Relaxed structures: NiSi

The outermost plane of Si on both faces of a (100) film of NiSi was replaced by Al or Ge. The film has 16 atoms in its cell. They relaxed, at the in-plane lattice that an earlier step gave it.

A (100) film of NiSi, about 10 Å thick, relaxed in PBE (Quantum ESPRESSO):
16
Lattice="3.3873 0 0 0 5.6068 0 0 0 22.5577" pbc="T T F"
Si 2.54 5.113 6.601
Ni 2.54 1.71 7.39
Ni 0.847 3.836 7.486
Si 0.847 0.518 8.257
Si 2.54 3.264 9.066
Ni 2.54 1.049 9.953
Ni 0.847 4.589 10.023
Si 0.847 2.348 10.889
Si 2.54 5.151 11.668
Ni 2.54 1.785 12.535
Ni 0.847 3.852 12.605
Si 0.847 0.461 13.491
Si 2.54 3.321 14.3
Ni 2.54 1.032 15.072
Ni 0.847 4.514 15.167
Si 0.847 2.31 15.957

A (100) film of NiSi, about 10 Å thick, with Al for the outermost Si, relaxed in PBE (Quantum ESPRESSO):
16
Lattice="3.3873 0 0 0 5.6068 0 0 0 22.3488" pbc="T T F"
Al 2.54 4.977 6.421
Ni 2.54 1.769 7.277
Ni 0.847 3.716 7.475
Si 0.847 0.54 8.117
Si 2.54 3.306 8.994
Ni 2.54 1.1 9.842
Ni 0.847 4.639 9.91
Si 0.847 2.38 10.804
Si 2.54 5.183 11.545
Ni 2.54 1.836 12.439
Ni 0.847 3.903 12.507
Si 0.847 0.503 13.354
Si 2.54 3.344 14.232
Ni 2.54 0.913 14.874
Ni 0.847 4.572 15.072
Al 0.847 2.174 15.928

A (100) film of NiSi, about 10 Å thick, with Ge for the outermost Si, relaxed in PBE (Quantum ESPRESSO):
16
Lattice="3.3873 0 0 0 5.6068 0 0 0 22.3488" pbc="T T F"
Ge 2.54 5.08 6.277
Ni 2.54 1.733 7.311
Ni 0.847 3.763 7.417
Si 0.847 0.481 8.137
Si 2.54 3.306 8.969
Ni 2.54 1.075 9.834
Ni 0.847 4.616 9.948
Si 0.847 2.373 10.783
Si 2.54 5.176 11.566
Ni 2.54 1.813 12.401
Ni 0.847 3.878 12.514
Si 0.847 0.503 13.38
Si 2.54 3.284 14.212
Ni 2.54 0.959 14.932
Ni 0.847 4.536 15.038
Ge 0.847 2.277 16.072
